Hexagonal LaPdAl from first principles

This crystal was derived from LaPdGa (P-6m2) by replacing Ga by Al.

Method
r2SCAN: meta-GGA DFT (our DFT code), gave the structure
HSE06: hybrid DFT (our DFT code), relaxed for itself

Computing times, on virtual CPUs of a shared Intel Xeon server
Method | k-points | One run
r2SCAN (our DFT code) | 10×10×10 | 59 s on 1 CPU
r2SCAN (GPAW) | 10×10×10 | not given
r2SCAN+SOC (our DFT code) | 10×10×10 | 2.1 min on 1 CPU
HSE06 (our DFT code) | 8×8×8 | 1.8 min on 2 CPUs
One run is the wall time to compute the 3-atom cell from scratch, at fixed geometry with those k-points, plus any analysis of its bands, orbitals and charges, which differs between methods.

A machine-learned potential finds that this structure, once disturbed, distorts and gains at least 28 meV per atom. The plasma energy is the unscreened one, from the bands' slopes on the Fermi surface, which was sampled on a fine grid of its own, and not on the k-mesh. It is not the plasmon's energy, which is shifted by transitions between bands. Among metals that have been measured, Drude fits to optical data mostly come within 10% of such values for simple and noble metals. They are up to about 40% lower for transition metals and their compounds, and lower still for strongly correlated ones. The mean over directions is a root mean square. The product ρλ of resistivity and mean free path follows from the Fermi surface alone, which was sampled on a fine grid of its own, and not on the k-mesh. It assumes one mean free path λ for all electrons, and gives neither ρ nor λ by itself. The smaller it is, the less resistivity a thin film's or wire's surfaces add. As a guide to real films it is rough: among metals that have been measured, fits to resistivity against thickness match it for some, and are larger for most, at times tenfold. The mean over directions is a harmonic one. HSE06 tends to make a metal's bands too wide and its moments too large, so a GGA is often nearer to measurement.

Structure
The crystal is hexagonal (P-6m2). Its primitive cell in POSCAR format:
LaPdAl
1.0
4.4637 0 0
-2.2318 3.8657 0
0 0 4.1169
Al Pd La
1 1 1
Direct
0.6667 0.3333 0.5
0.3333 0.6667 0.5
0 0 0

Stability
At 0 K, PBEsol in our DFT code finds no imaginary vibration at the zone centre, though the machine-learned potential MACE-MPA-0 finds it unstable, with imaginary vibration in a supercell of 48 atoms (down to 63i cm⁻¹).

Properties
Method | Formation energy (eV/atom) | Volume per atom (Å³) | Drude plasma energy (mean over directions), in eV | Resistivity times mean free path, ρλ (mean over directions), in 10⁻¹⁶ Ω m²
r2SCAN | −0.754 | 23.68 | 4.53 | 12.7
HSE06 | −0.845 | 23.64 | n/a | n/a

It has no band gap in r2SCAN. It has none in HSE06 either.